Relaxed structures from a DFT study of C on O's site in BaTiO3 (R3m)

They can include metastable forms and reference structures, such as a clean host or a free molecule. Learned potentials proposed many of the starting structures, and made any amorphous part.

A periodic cell (Ba12CO35Ti12, charge +2), relaxed in HSE06:
60
Lattice="-5.6797 6.5584 -4.6628 2.8399 8.198 4.6628 5.6797 6.5584 -4.6628" pbc="T T T"
O 1.389 12.303 -6.968
O -2.821 9.798 -6.93
O -1.383 12.342 -6.918
O 0.055 14.734 -6.939
O 2.833 9.756 -6.807
Ti -0.037 13.193 -5.992
Ba 2.681 11.574 -4.773
Ba -2.746 11.509 -4.725
Ba 0.045 16.415 -4.664
O -2.831 6.452 -4.574
O 2.838 6.58 -4.564
O -4.256 8.954 -4.643
O -1.383 9.022 -4.563
O 1.399 8.977 -4.579
O 0.004 11.399 -4.582
O 4.208 13.905 -4.577
O 1.429 13.954 -4.601
O 2.851 16.335 -4.585
Ti 2.812 14.757 -3.662
Ti 0.003 9.825 -3.64
Ti 6.044 9.98 -3.491
O 4.063 9.808 -3.439
Ba -2.774 8.176 -2.362
C 4.286 10.511 -2.412
Ba 0.002 13.142 -2.389
Ba 2.803 18.05 -2.363
Ba 2.638 8.028 -2.251
O -4.1 10.673 -2.266
Ba 5.723 13.14 -2.335
O 4.238 15.529 -2.296
O -1.367 15.587 -2.264
O 1.403 15.567 -2.254
O -1.42 5.7 -2.243
O 1.349 5.713 -2.227
O -0.029 8.092 -2.207
O 1.427 10.631 -2.231
O -1.389 10.681 -2.225
O 2.857 12.972 -2.249
O -2.775 13.08 -2.219
Ti -0.065 6.487 -1.274
Ti -2.697 11.518 -1.262
Ti 5.499 16.304 -1.325
Ti -0.006 16.409 -1.319
Ti 2.637 11.504 -1.188
Ba -0.007 9.789 -0.01
Ba -2.835 14.74 -0.026
Ba 2.791 14.728 -0.015
O 0.081 4.873 0.095
O 4.251 7.403 0.052
O 2.862 9.797 0.09
O -1.408 12.274 0.098
O 1.376 12.256 0.1
O 4.307 12.309 0.072
O 7.055 12.339 0.081
O 1.482 7.407 0.163
Ti 5.666 13.096 1.014
Ti 2.872 8.213 1.054
Ti -0.061 13.145 1.084
Ba 2.832 11.461 2.298
O 1.384 9.074 2.53

A periodic cell (Ba12CO35Ti12, charge +1, net moment 1 μB), relaxed in HSE06:
60
Lattice="-5.6797 6.5584 -4.6628 2.8399 8.198 4.6628 5.6797 6.5584 -4.6628" pbc="T T T"
O -2.841 9.807 -6.929
O -1.385 12.328 -6.915
O 1.387 12.291 -6.929
O 0.096 14.69 -6.915
O 2.837 9.764 -6.806
Ti 0.005 13.156 -5.986
Ba -2.749 11.509 -4.722
Ba 2.739 11.553 -4.739
Ba 0.018 16.392 -4.697
O -2.839 6.468 -4.564
O 2.84 6.575 -4.568
O -4.282 8.959 -4.645
O -1.395 9.026 -4.555
O 1.384 8.972 -4.581
O 0.008 11.399 -4.565
O 1.43 13.948 -4.577
O 4.201 13.914 -4.569
O 2.837 16.342 -4.573
O 4.093 9.711 -3.584
Ti 0.003 9.816 -3.635
Ti 2.805 14.74 -3.636
Ti 5.992 10.011 -3.497
C 4.235 10.49 -2.471
Ba -2.786 8.177 -2.353
Ba 0.009 13.133 -2.37
Ba 5.696 13.123 -2.352
Ba 2.801 18.046 -2.362
O 1.36 5.728 -2.254
O -4.134 10.68 -2.251
O 4.252 15.546 -2.287
O -1.379 15.585 -2.254
O -1.402 5.718 -2.24
O -0.016 8.121 -2.21
Ba 2.705 8.065 -2.248
O 1.426 10.648 -2.235
O -1.406 10.681 -2.22
O -2.793 13.074 -2.205
O 2.802 13.058 -2.237
O 1.387 15.594 -2.241
Ti -0.032 6.505 -1.28
Ti 2.744 11.463 -1.279
Ti 5.511 16.314 -1.309
Ti -0.024 16.411 -1.309
Ti -2.718 11.504 -1.249
Ba -0.002 9.796 -0.012
O 4.312 12.299 0.042
Ba -2.826 14.74 -0.009
Ba 2.795 14.718 -0.023
O 0.131 4.915 0.055
O 4.231 7.402 0.079
O 2.83 9.8 0.121
O -1.416 12.273 0.105
O 1.351 12.277 0.121
O 7.049 12.338 0.088
O 1.467 7.414 0.16
Ti 5.67 13.104 1.021
Ti 2.863 8.207 1.065
Ti -0.019 13.111 1.06
Ba 2.833 11.46 2.281
O 1.388 9.078 2.552

A periodic cell (Ba12CO35Ti12, net moment 2 μB), relaxed in HSE06:
60
Lattice="-5.6797 6.5584 -4.6628 2.8399 8.198 4.6628 5.6797 6.5584 -4.6628" pbc="T T T"
O -2.833 9.799 -6.9
O 2.83 9.796 -6.869
O -1.378 12.312 -6.887
O 1.403 12.298 -6.888
O 0.037 14.684 -6.91
O 1.495 17.219 -6.908
Ti -0.006 13.114 -5.951
Ba -0.012 6.588 -4.664
Ba -2.827 11.474 -4.682
Ba 2.826 11.488 -4.674
Ba 0.017 16.387 -4.654
O -2.839 6.502 -4.553
O -4.191 8.981 -4.602
O -1.357 9.039 -4.554
O 4.329 9.017 -4.585
O 0.008 11.441 -4.55
O 1.452 13.956 -4.552
O 2.838 6.52 -4.548
O 1.405 9.047 -4.532
O 4.223 13.948 -4.528
O 2.836 16.356 -4.55
Ti 5.697 9.822 -3.651
Ti -0.001 9.843 -3.603
Ti 2.813 14.756 -3.592
Ba -0.038 13.136 -2.356
Ba -2.825 8.199 -2.344
Ba 2.824 8.173 -2.343
C 4.285 10.64 -2.257
Ba 5.689 13.135 -2.343
Ba 2.822 18.024 -2.34
O -1.389 5.765 -2.205
O 1.388 5.765 -2.221
O 0.003 8.161 -2.21
O -1.44 10.682 -2.216
O 1.431 10.693 -2.199
O -2.836 13.08 -2.227
O 2.809 13.088 -2.2
O -1.38 15.593 -2.238
O 1.395 15.586 -2.228
O 4.295 15.597 -2.208
Ti -0.01 6.552 -1.275
Ti -2.846 11.466 -1.291
Ti -0.037 16.414 -1.266
Ti 5.674 16.396 -1.273
Ti 2.696 11.548 -1.184
Ba -0.035 9.818 -0.001
O 0.034 4.865 0.078
O 1.457 7.397 0.114
O 4.23 7.406 0.09
O 2.82 9.807 0.121
O -1.391 12.316 0.121
O 4.277 12.328 0.122
O 7.057 12.31 0.096
O 1.379 12.312 0.155
Ti 2.831 8.2 1.043
Ti 5.668 13.105 1.041
Ti -0.044 13.128 1.076
Ba 2.832 11.479 2.325
O 1.38 9.033 2.436
Ba 2.828 8.186 4.636

A periodic cell (Ba12CO35Ti12, charge -1, net moment 1 μB), relaxed in HSE06:
60
Lattice="-5.6797 6.5584 -4.6628 2.8399 8.198 4.6628 5.6797 6.5584 -4.6628" pbc="T T T"
O -2.813 9.803 -6.899
O 2.828 9.804 -6.877
O -1.39 12.326 -6.881
O 1.374 12.323 -6.887
O 0.009 14.72 -6.907
Ti -0.018 13.111 -5.942
Ba 2.815 11.481 -4.663
O -2.828 6.507 -4.559
O 2.836 6.521 -4.55
O -4.166 8.96 -4.641
O -1.355 9.036 -4.555
O 4.317 8.965 -4.643
O -0.006 11.459 -4.563
O 1.46 13.964 -4.559
O 4.243 13.951 -4.551
Ba 0.023 16.404 -4.635
O 2.853 16.37 -4.562
O 1.396 9.051 -4.545
Ti 0.02 9.862 -3.58
Ti 2.797 14.767 -3.559
Ti 5.595 9.854 -3.547
Ba 2.803 8.19 -2.36
Ba -0.005 3.281 -2.317
Ba -2.841 8.206 -2.346
C 4.266 10.641 -2.271
O -4.156 10.657 -2.255
Ba 0.005 13.13 -2.335
Ba 5.682 13.132 -2.337
O 1.452 15.562 -2.253
Ba 2.824 18.013 -2.33
O -1.403 5.76 -2.206
O 1.378 5.758 -2.202
O -0.011 8.149 -2.216
O -1.445 10.686 -2.226
O 1.353 10.667 -2.22
O -2.827 13.094 -2.23
O 2.846 13.065 -2.232
O -1.366 15.588 -2.249
O 4.312 15.595 -2.214
Ti -0.037 6.551 -1.255
Ti -2.837 11.458 -1.28
Ti 5.711 16.406 -1.267
Ti 2.803 11.462 -1.245
Ti -0.068 16.437 -1.211
Ba 2.826 4.899 -0.004
Ba -0.02 9.826 -0.006
Ba 2.827 14.774 -0.022
O 0.003 4.867 0.102
O 1.468 7.399 0.113
O 4.233 7.403 0.095
O 2.844 9.81 0.093
O -1.4 12.317 0.117
O 7.055 12.321 0.095
O 1.356 12.319 0.16
O 4.266 12.348 0.161
Ti 2.839 8.19 1.052
Ti -0.02 13.111 1.062
Ti 5.659 13.108 1.057
O 1.396 9.036 2.407
Ba 2.84 8.2 4.642

A periodic cell (Ba12CO35Ti12, charge -2), relaxed in HSE06:
60
Lattice="-5.6797 6.5584 -4.6628 2.8399 8.198 4.6628 5.6797 6.5584 -4.6628" pbc="T T T"
O -2.82 9.815 -6.923
O 2.83 9.809 -6.875
O -1.39 12.312 -6.882
O 1.373 12.305 -6.884
O 0.036 14.683 -6.919
Ti -0.008 13.109 -5.94
O -4.134 8.955 -4.675
Ba 2.827 11.493 -4.657
O -2.836 6.51 -4.565
O 2.84 6.52 -4.554
O -1.356 9.031 -4.56
O 1.398 9.039 -4.553
O 4.289 8.982 -4.629
O -0.005 11.445 -4.555
O 1.446 13.961 -4.569
O 4.229 13.968 -4.555
Ba 0.016 16.381 -4.634
O 2.84 16.39 -4.576
Ti 0.039 9.846 -3.564
Ti 5.541 9.911 -3.457
Ti 2.793 14.728 -3.527
Ba 5.671 13.143 -2.352
Ba -0.008 3.279 -2.297
Ba -2.829 8.197 -2.336
Ba 2.804 8.179 -2.343
O -4.182 10.656 -2.258
C 4.26 10.65 -2.283
Ba 0.013 13.117 -2.329
O 2.813 13.155 -2.254
O -1.37 15.575 -2.256
O 1.449 15.583 -2.262
Ba 2.826 18.001 -2.331
O -1.404 5.767 -2.215
O 1.381 5.759 -2.233
O -0.005 8.164 -2.22
O -1.455 10.68 -2.227
O 1.375 10.658 -2.241
O -2.833 13.081 -2.219
O 4.314 15.607 -2.217
Ti -2.843 11.445 -1.258
Ti 2.887 11.43 -1.274
Ti -0.02 6.515 -1.241
Ti -0.068 16.441 -1.2
Ti 5.717 16.414 -1.25
O 0.035 4.926 0.032
Ba 2.823 4.898 -0.002
Ba -0.017 9.817 -0.007
Ba 2.825 14.767 -0.019
O 1.468 7.399 0.113
O 4.231 7.396 0.096
O 2.825 9.803 0.133
O -1.408 12.315 0.114
O 4.268 12.334 0.132
O 7.051 12.322 0.097
O 1.338 12.33 0.17
Ti 2.843 8.197 1.067
Ti -0.017 13.107 1.068
Ti 5.66 13.105 1.056
O 1.399 9.036 2.422
Ba 2.838 8.214 4.646

A periodic cell (Ba12CO35Ti12, charge +2, net moment 2 μB), relaxed in HSE06:
60
Lattice="-5.6797 6.5584 -4.6628 2.8399 8.198 4.6628 5.6797 6.5584 -4.6628" pbc="T T T"
O 1.411 12.289 -6.959
O -2.834 9.803 -6.928
O -1.366 12.337 -6.92
O 0.097 14.711 -6.945
O 2.849 9.755 -6.813
Ti -0.014 13.184 -5.985
Ba 2.729 11.567 -4.75
Ba -2.733 11.522 -4.723
O -2.83 6.465 -4.565
O 2.839 6.566 -4.564
O -4.267 8.971 -4.636
O -1.379 9.026 -4.56
O 1.41 8.983 -4.571
O 0.018 11.402 -4.573
O 4.202 13.906 -4.566
O 1.432 13.954 -4.594
O 2.838 16.343 -4.583
Ti 0.017 9.822 -3.645
Ti 2.809 14.748 -3.647
O 4.099 9.741 -3.526
Ti 6.074 9.941 -3.525
C 4.127 10.489 -2.462
Ba -0.005 13.14 -2.385
Ba 5.69 13.119 -2.358
Ba 2.81 18.056 -2.363
Ba -2.755 8.171 -2.337
O -4.174 10.655 -2.266
O 4.249 15.549 -2.29
O 1.39 15.598 -2.256
O -1.404 5.704 -2.247
O 1.361 5.715 -2.242
Ba 2.685 8.043 -2.237
O -0.013 8.102 -2.2
O -1.421 10.677 -2.225
O 1.438 10.66 -2.221
O -2.8 13.058 -2.209
O 2.787 13.082 -2.218
O -1.371 15.582 -2.243
Ti -0.03 6.49 -1.274
Ti 5.515 16.309 -1.324
Ti 0.013 16.403 -1.335
Ti -2.699 11.512 -1.234
Ti 2.659 11.558 -1.197
Ba 0.002 9.795 -0.013
Ba 5.679 9.836 -0.016
O 4.296 12.3 0.044
Ba -2.84 14.72 -0.017
Ba 2.803 14.744 -0.008
O 0.121 4.862 0.076
O 4.249 7.402 0.055
O 2.824 9.789 0.141
O -1.408 12.273 0.091
O 1.382 12.269 0.09
O 7.046 12.327 0.08
O 1.466 7.397 0.158
Ti 5.665 13.095 1.01
Ti 2.848 8.214 1.065
Ti -0.051 13.156 1.091
Ba 2.832 11.464 2.285
O 1.393 9.058 2.54

A periodic cell (Ba12CO35Ti12, charge +6), relaxed in DD-RSH-CAM:
60
Lattice="-5.6797 6.5584 -4.6628 2.8399 8.198 4.6628 5.6797 6.5584 -4.6628" pbc="T T T"
Ba 0.052 9.837 -6.969
O 1.338 12.303 -6.96
O 2.793 9.73 -6.907
O -2.853 9.767 -6.919
Ti -2.723 8.322 -5.885
Ti 0.101 13.025 -5.82
O -4.246 8.915 -4.69
O 4.191 8.894 -4.686
O -1.453 8.993 -4.692
O -0.044 11.464 -4.671
Ba 2.87 11.487 -4.668
O 1.364 13.861 -4.664
O 4.155 13.963 -4.73
O -2.843 6.463 -4.57
O 1.311 9.045 -4.607
O 2.815 16.388 -4.646
O 2.773 6.497 -4.526
Ba -0.143 16.019 -4.517
O 1.584 18.98 -4.426
Ti 5.654 9.461 -3.783
Ti 0.021 9.833 -3.671
Ti 2.837 14.947 -3.631
Ti -2.792 5.06 -3.488
Ti 2.836 5.221 -3.265
Ba 5.545 13.298 -2.618
Ba -2.866 8.194 -2.357
O -0.091 8.17 -2.377
Ba 0.02 13.163 -2.37
O 4.148 15.544 -2.378
O -1.485 5.688 -2.297
O 1.32 5.677 -2.338
Ba 2.788 8.216 -2.279
O 5.635 8.305 -2.278
O 1.262 10.605 -2.321
O -1.575 10.655 -2.344
O 1.382 15.515 -2.336
O 4.195 5.81 -2.223
O 3.036 12.694 -2.119
O 6.76 11.187 -1.467
Ti -0.073 6.776 -1.299
Ti 5.705 16.407 -1.307
Ti -2.54 11.56 -1.185
Ti 2.37 11.398 -1.118
C 6.38 11.885 -0.485
O 5.173 12.074 -0.184
O 1.256 7.323 -0.133
O 2.897 9.919 -0.09
Ba 2.836 14.756 -0.097
Ba 2.751 4.951 0.021
Ba -0.038 9.801 0.034
O -1.375 12.262 -0.019
Ba -2.809 14.706 -0.04
O 4.088 7.345 0.099
O 1.373 12.29 0.093
O -0.1 4.617 0.512
Ti 2.897 8.114 1.245
O 4.113 8.945 2.31
O 1.305 9.013 2.332
Ba 2.82 11.448 2.297
O 2.796 6.535 2.375

A periodic cell (Ba12CO35Ti12, charge +5, net moment 1 μB), relaxed in DD-RSH-CAM:
60
Lattice="-5.6797 6.5584 -4.6628 2.8399 8.198 4.6628 5.6797 6.5584 -4.6628" pbc="T T T"
Ba 0.101 9.853 -6.971
O -1.332 12.308 -6.981
O -2.762 9.751 -6.917
O 2.826 9.789 -6.88
O 1.451 12.334 -6.908
O 0.111 14.789 -6.9
Ti 0.195 13.237 -5.883
Ti -2.663 8.264 -5.848
Ba -2.743 11.523 -4.666
Ba 2.899 11.52 -4.656
O 2.907 6.422 -4.557
O -4.224 9.004 -4.585
O -1.398 8.984 -4.625
O 1.403 9.019 -4.582
O 4.284 9.019 -4.588
O 0.008 11.403 -4.595
O 1.441 13.882 -4.598
O 1.496 18.801 -4.622
O -2.809 6.519 -4.529
O 4.227 13.93 -4.526
O 2.862 16.298 -4.52
Ba 0.226 16.257 -4.424
Ti 5.707 9.694 -3.769
Ti 0.062 9.832 -3.691
Ti 3.162 5.025 -3.464
Ti 2.974 14.791 -3.55
Ti -2.752 5.108 -3.418
Ba -0.028 13.189 -2.387
Ba 5.9 13.356 -2.449
O -1.405 5.687 -2.262
O 1.454 5.679 -2.31
O 0.021 8.054 -2.262
Ba -2.693 8.21 -2.298
Ba 2.866 8.157 -2.341
O 1.214 10.563 -2.28
O -2.821 13.115 -2.257
O 4.293 15.534 -2.259
O -1.696 10.667 -2.217
O 2.893 12.772 -2.161
O 1.417 15.512 -2.179
O 5.034 10.836 -2.022
Ti 0.196 6.571 -1.27
Ti 5.727 16.456 -1.316
C 4.312 11.444 -1.242
Ti 2.245 11.397 -1.101
Ti -2.593 11.718 -1.035
O 4.511 12.078 -0.21
Ba -2.742 14.808 -0.062
O 1.455 7.351 -0.026
O 4.257 7.437 0.033
Ba -0.078 9.739 0.015
O 2.801 9.844 -0.037
Ba 2.937 14.735 -0.008
O -1.357 12.334 0.061
O 1.344 12.302 0.141
O 0.094 4.791 0.167
Ti 3.001 8.264 1.067
O 4.239 9.008 2.284
Ba 2.922 11.475 2.298
O 1.401 9.116 2.386

A periodic cell (Ba12CO35Ti12, charge +4), relaxed in DD-RSH-CAM:
60
Lattice="-5.6797 6.5584 -4.6628 2.8399 8.198 4.6628 5.6797 6.5584 -4.6628" pbc="T T T"
O -2.812 9.799 -6.913
Ba 0.102 9.844 -6.938
O 2.849 9.781 -6.875
O -1.355 12.3 -6.943
O 1.451 12.305 -6.905
O 0.085 14.715 -6.944
Ti 0.187 13.243 -5.887
Ti -2.711 8.276 -5.847
Ba 0.086 6.6 -4.65
Ba 2.868 11.52 -4.682
O -4.211 9.026 -4.557
O -1.404 9.015 -4.594
O 1.395 9.037 -4.556
O 4.261 9.007 -4.587
O -0.001 11.411 -4.572
Ba -2.747 11.536 -4.628
O 1.435 13.909 -4.635
O 2.869 6.396 -4.543
O -2.813 6.527 -4.523
O 4.229 13.933 -4.508
O 2.856 16.323 -4.541
O 1.498 18.804 -4.535
Ba 0.22 16.267 -4.389
Ti 5.69 9.715 -3.801
Ti 0.038 9.865 -3.642
Ti 2.983 14.753 -3.526
Ti 3.167 5.003 -3.422
Ti -2.723 5.096 -3.44
Ba -0.082 13.217 -2.383
Ba 5.887 13.332 -2.375
O -1.409 5.715 -2.256
O 1.432 5.691 -2.29
Ba -2.7 8.207 -2.283
Ba 2.86 8.194 -2.325
O 1.292 10.648 -2.282
O 2.695 13.079 -2.279
O 4.291 15.553 -2.251
O 0.033 8.076 -2.224
O -1.584 10.635 -2.2
O -2.863 12.983 -2.179
O 1.39 15.597 -2.154
O 5.371 10.723 -2.068
C 4.327 11.158 -1.525
Ti 2.384 11.615 -1.256
Ti 5.725 16.451 -1.298
Ti 0.189 6.557 -1.247
Ti -2.57 11.619 -0.981
O 4.4 11.884 -0.476
O 1.455 7.331 0.02
Ba 0.001 9.776 0.009
O 2.767 9.773 0.042
Ba -2.748 14.775 -0.046
O 0.046 4.798 0.086
O 4.252 7.431 0.054
O -1.332 12.308 0.083
O 1.417 12.333 0.148
Ti 2.954 8.306 1.039
Ba 2.915 11.476 2.25
O 4.249 9.022 2.354
O 1.401 9.087 2.425

A periodic cell (Ba12CO35Ti12, charge +3, net moment 1 μB), relaxed in DD-RSH-CAM:
60
Lattice="-5.6797 6.5584 -4.6628 2.8399 8.198 4.6628 5.6797 6.5584 -4.6628" pbc="T T T"
O 1.393 12.32 -6.985
O 0.067 14.775 -6.985
O -2.811 9.79 -6.932
O -1.355 12.374 -6.921
O 2.807 9.744 -6.813
Ti -0.032 13.226 -6.009
Ba 2.665 11.582 -4.787
Ba -2.719 11.524 -4.739
O -2.835 6.453 -4.57
O 2.813 6.556 -4.572
O -4.216 8.975 -4.636
O -1.354 9.024 -4.566
O 1.416 8.987 -4.563
O 0.014 11.4 -4.586
O 4.206 13.887 -4.574
O 1.438 13.962 -4.62
O 2.857 16.324 -4.597
Ba 0.057 16.412 -4.63
Ti 2.825 14.759 -3.67
Ti 0.018 9.841 -3.648
O 4.073 9.849 -3.362
C 4.188 10.527 -2.387
Ba 0.002 13.148 -2.407
Ba 5.73 13.15 -2.351
Ba 2.802 18.061 -2.373
Ba 2.61 7.992 -2.259
Ba -2.726 8.168 -2.349
O -4.124 10.654 -2.284
O 4.218 15.524 -2.306
O -1.359 15.598 -2.259
O 1.397 15.572 -2.269
O -1.43 5.684 -2.243
O 1.34 5.695 -2.212
O -0.028 8.051 -2.189
O 1.432 10.637 -2.203
O -1.404 10.683 -2.227
O 2.84 12.962 -2.223
O -2.771 13.066 -2.23
Ti -0.068 6.459 -1.271
Ti 5.477 16.304 -1.341
Ti 0.026 16.403 -1.339
Ti -2.662 11.533 -1.249
Ti 2.575 11.553 -1.108
O 4.265 7.425 0.032
Ba -0.008 9.774 -0.012
Ba 2.793 14.741 -0.012
O 0.075 4.804 0.121
O 2.865 9.805 0.086
O -1.42 12.285 0.081
O 1.361 12.264 0.099
O 4.284 12.3 0.084
O 7.035 12.333 0.069
O 1.507 7.407 0.168
Ti 2.884 8.219 1.041
Ti 5.649 13.084 0.997
Ti -0.086 13.179 1.1
Ti 0.475 3.353 1.165
Ba 2.826 11.454 2.309
O 1.359 9.075 2.534
Ba 2.828 8.16 4.611

A periodic cell (Ba12CO35Ti12, charge +2), relaxed in DD-RSH-CAM:
60
Lattice="-5.6797 6.5584 -4.6628 2.8399 8.198 4.6628 5.6797 6.5584 -4.6628" pbc="T T T"
O 1.39 12.302 -6.968
O -2.824 9.796 -6.928
O -1.372 12.357 -6.917
O 0.077 14.734 -6.934
O 2.813 9.744 -6.808
Ti -0.024 13.2 -5.998
Ba 2.679 11.566 -4.771
Ba -2.737 11.518 -4.733
Ba 0.054 16.42 -4.66
O -2.837 6.442 -4.569
O 2.818 6.572 -4.569
O -4.249 8.964 -4.642
O -1.379 9.025 -4.561
O 1.39 8.973 -4.577
O 0.007 11.39 -4.577
O 4.202 13.901 -4.576
O 1.435 13.951 -4.6
O 2.852 16.326 -4.588
Ti 2.816 14.757 -3.666
Ti 0.001 9.828 -3.64
Ti 6.061 9.989 -3.489
O 4.092 9.811 -3.433
Ba -2.767 8.172 -2.366
C 4.299 10.512 -2.412
Ba 0.004 13.147 -2.394
Ba 2.795 18.055 -2.368
Ba 2.638 8.032 -2.259
O -4.085 10.678 -2.271
Ba 5.728 13.145 -2.339
O 4.22 15.521 -2.301
O -1.369 15.595 -2.262
O 1.39 15.574 -2.256
O -1.418 5.692 -2.239
O 1.345 5.716 -2.227
O -0.029 8.077 -2.2
O 1.424 10.629 -2.226
O -1.388 10.684 -2.224
O 2.845 12.96 -2.238
O -2.767 13.078 -2.218
Ti -0.065 6.477 -1.276
Ti -2.689 11.519 -1.269
Ti 5.475 16.3 -1.33
Ti -0.01 16.416 -1.321
Ti 2.628 11.5 -1.183
Ba -0.007 9.78 -0.011
Ba 2.78 14.727 -0.018
O 0.099 4.877 0.097
O 4.256 7.414 0.052
O 2.858 9.797 0.097
O -1.412 12.276 0.094
O 1.368 12.252 0.099
O 4.303 12.31 0.082
O 7.043 12.347 0.084
O 1.499 7.414 0.167
Ti 2.886 8.213 1.048
Ti 5.657 13.1 1.011
Ti -0.065 13.14 1.079
Ba 2.825 11.455 2.297
O 1.357 9.078 2.542
Ba 2.84 8.184 4.631

A periodic cell (Ba12CO35Ti12, charge +1, net moment 1 μB), relaxed in DD-RSH-CAM:
60
Lattice="-5.6797 6.5584 -4.6628 2.8399 8.198 4.6628 5.6797 6.5584 -4.6628" pbc="T T T"
O -2.843 9.803 -6.927
O -1.377 12.332 -6.912
O 1.388 12.283 -6.93
O 0.112 14.682 -6.908
O 2.817 9.751 -6.81
Ti 0.016 13.155 -5.991
Ba -2.741 11.518 -4.726
Ba 2.741 11.548 -4.737
Ba 0.026 16.4 -4.697
O -2.846 6.452 -4.559
O 2.82 6.567 -4.568
O -4.268 8.967 -4.644
O -1.388 9.031 -4.553
O 1.378 8.969 -4.579
O 0.01 11.385 -4.561
O 1.428 13.944 -4.58
O 4.195 13.916 -4.568
O 2.839 16.332 -4.579
Ti 2.807 14.742 -3.65
O 4.122 9.72 -3.576
Ti 0.005 9.813 -3.631
Ti 6.006 10.018 -3.5
C 4.256 10.5 -2.463
Ba -2.782 8.169 -2.361
Ba 0.007 13.135 -2.377
Ba 2.795 18.047 -2.366
O 1.364 5.734 -2.256
Ba 2.715 8.074 -2.251
O -4.117 10.685 -2.256
Ba 5.703 13.134 -2.349
O 4.228 15.536 -2.293
O -1.384 15.592 -2.252
O -1.394 5.713 -2.234
O -0.012 8.105 -2.205
O 1.426 10.648 -2.231
O -1.406 10.681 -2.217
O 2.794 13.048 -2.229
O -2.788 13.077 -2.205
O 1.375 15.594 -2.241
Ti -0.023 6.488 -1.282
Ti -2.712 11.511 -1.258
Ti 2.731 11.469 -1.276
Ti 5.483 16.307 -1.319
Ti -0.029 16.417 -1.314
Ba 0.004 9.791 -0.016
Ba -2.833 14.746 -0.012
Ba 2.778 14.721 -0.022
O 0.144 4.919 0.059
O 4.232 7.413 0.082
O 2.828 9.802 0.129
O -1.42 12.274 0.101
O 1.346 12.273 0.118
O 4.305 12.304 0.053
O 7.042 12.345 0.093
O 1.481 7.418 0.163
Ti 5.66 13.104 1.015
Ti 2.877 8.211 1.058
Ti -0.028 13.108 1.061
Ba 2.826 11.461 2.284
O 1.359 9.088 2.564

A periodic cell (Ba12CO35Ti12, net moment 2 μB), relaxed in DD-RSH-CAM:
60
Lattice="-5.6797 6.5584 -4.6628 2.8399 8.198 4.6628 5.6797 6.5584 -4.6628" pbc="T T T"
O -2.834 9.797 -6.898
O 2.835 9.789 -6.87
O -1.367 12.312 -6.884
O 1.396 12.297 -6.886
O 0.038 14.676 -6.907
O 1.502 17.223 -6.904
Ti -0.004 13.118 -5.954
Ba -0.008 6.589 -4.673
Ba 2.821 11.489 -4.69
Ba 0.017 16.383 -4.65
O -4.197 8.986 -4.603
O 4.334 9.019 -4.586
O 1.457 13.956 -4.55
O -2.834 6.49 -4.548
O 2.843 6.515 -4.547
O -1.349 9.045 -4.548
O 1.404 9.051 -4.524
O 0.008 11.439 -4.548
O 4.216 13.945 -4.523
O 2.838 16.347 -4.548
Ti 5.695 9.826 -3.654
Ti 0.001 9.85 -3.604
Ti 2.81 14.756 -3.594
Ba -0.033 13.142 -2.359
Ba -2.828 8.194 -2.35
Ba 2.823 8.165 -2.343
Ba 5.69 13.142 -2.349
Ba 2.828 18.021 -2.347
O -1.379 5.765 -2.208
O 1.385 5.769 -2.222
O 0.001 8.154 -2.207
C 4.277 10.645 -2.249
O -1.444 10.685 -2.213
O 1.433 10.699 -2.196
O -2.835 13.072 -2.223
O 2.806 13.082 -2.198
O -1.38 15.594 -2.236
O 1.391 15.592 -2.224
O 4.298 15.599 -2.205
Ti -0.003 6.548 -1.281
Ti -2.845 11.465 -1.293
Ti -0.041 16.415 -1.269
Ti 5.677 16.396 -1.279
Ti 2.69 11.552 -1.185
Ba 2.85 4.918 -0.026
Ba -0.033 9.816 0
O 0.033 4.86 0.076
O 1.458 7.397 0.116
O 4.216 7.415 0.092
O 2.814 9.8 0.124
O -1.383 12.315 0.121
O 4.282 12.335 0.126
O 7.045 12.315 0.093
O 1.38 12.311 0.151
Ti 2.823 8.205 1.044
Ti 5.666 13.109 1.042
Ti -0.049 13.129 1.076
Ba 2.834 11.476 2.318
O 1.374 9.032 2.443
Ba 2.834 8.185 4.635

A periodic cell (Ba12CO35Ti12, charge -1, net moment 1 μB), relaxed in DD-RSH-CAM:
60
Lattice="-5.6797 6.5584 -4.6628 2.8399 8.198 4.6628 5.6797 6.5584 -4.6628" pbc="T T T"
O -2.813 9.795 -6.9
O 2.829 9.798 -6.872
O -1.383 12.325 -6.878
O 1.368 12.322 -6.885
O 0.012 14.709 -6.914
Ti -0.018 13.118 -5.95
Ba 2.811 11.49 -4.672
O -2.831 6.499 -4.556
O -4.158 8.955 -4.649
O 4.321 8.967 -4.644
O -0.006 11.457 -4.562
O 1.463 13.968 -4.554
Ba 0.02 16.398 -4.644
O 2.85 16.363 -4.556
O 2.838 6.517 -4.546
O -1.35 9.044 -4.547
O 1.394 9.06 -4.537
O 4.237 13.947 -4.541
Ti 0.022 9.873 -3.582
Ti 5.601 9.85 -3.564
Ti 2.799 14.769 -3.567
Ba 2.795 8.179 -2.359
Ba -0.005 3.284 -2.325
Ba -2.837 8.202 -2.347
C 4.262 10.64 -2.282
Ba -0.002 13.131 -2.338
Ba 5.684 13.137 -2.338
O 1.45 15.561 -2.252
Ba 2.826 18.009 -2.33
O -1.398 5.761 -2.2
O 1.371 5.758 -2.194
O -0.013 8.146 -2.209
O -4.144 10.66 -2.249
O -1.449 10.688 -2.22
O 1.349 10.671 -2.219
O -2.827 13.088 -2.227
O 2.837 13.062 -2.226
O -1.359 15.594 -2.248
O 4.316 15.598 -2.205
Ti -0.035 6.556 -1.261
Ti -2.833 11.466 -1.283
Ti 2.795 11.465 -1.251
Ti 5.715 16.404 -1.271
Ti -0.064 16.436 -1.219
Ba 2.828 4.903 -0.008
Ba -0.024 9.821 -0.006
Ba 2.83 14.777 -0.017
O 0.006 4.859 0.098
O 1.473 7.4 0.12
O 4.226 7.408 0.096
O 2.836 9.806 0.095
O -1.396 12.318 0.125
O 7.045 12.319 0.103
O 1.351 12.319 0.161
O 4.273 12.351 0.165
Ti 2.84 8.196 1.047
Ti -0.019 13.111 1.061
Ti 5.658 13.113 1.056
O 1.392 9.039 2.41
Ba 2.838 8.195 4.635
